Crystal record: HfWZr2Pt4Si4 (Pm)

This crystal was modelled from HfZrPt2Si2 (Pmn21; itself made from HfPtSi by substitution) by replacing 50% of the Hf by W in an ordered pattern.

VASP relaxed the cell in PBE, with PBE PAW potentials (Si, Zr_sv, Hf_pv, W_sv, Pt), a 450 eV cutoff, Gaussian smearing of 0.1 eV. A copy was also relaxed with the machine-learned potential PET-OMAD-S.

Computing times, on virtual CPUs of a shared server
Method | k-points | One run
PBE (VASP) | 8×5×4 | 3.3 min on 4 CPUs
PET-OMAD-S | n/a | under 1 s on 1 CPU
One run is the wall time to compute the 12-atom cell from scratch, at fixed geometry with those k-points, plus any analysis of its bands, orbitals and charges, which differs between methods.

The density of states is a broadened average over interpolated bands, and can be 20% or more from the value at the Fermi level itself.

The crystal is monoclinic (Pm). Its primitive cell in POSCAR format:
HfWZr2Pt4Si4
1.0
3.9107 0 0
0 6.521 0.0222
0 0.0257 7.5158
Si Zr W Hf Pt
4 2 1 1 4
Direct
0.5 0.4999 0.8715
0.5 0.9717 0.6337
0 0.0108 0.1106
0 0.5146 0.3784
0 0.2747 0.6804
0.5 0.7245 0.1698
0 0.7798 0.8308
0.5 0.22 0.3264
0.5 0.1044 0.9392
0.5 0.6001 0.563
0 0.9018 0.43
0 0.3976 0.0662

At 0 K, PET-OMAD-S finds no imaginary vibration in a supercell of 48 atoms.

Method | Formation energy (eV/atom) | Volume per atom (Å³) | Bulk modulus (GPa) | Density of states within 0.4 eV of E_F (states/eV per atom)
PBE | −0.926 | 15.97 | n/a | 0.46
PET-OMAD-S | −0.993 | 15.49 | 196 | n/a

It has no band gap in PBE, and the states at the Fermi level are mainly Pt d, W d and Zr d.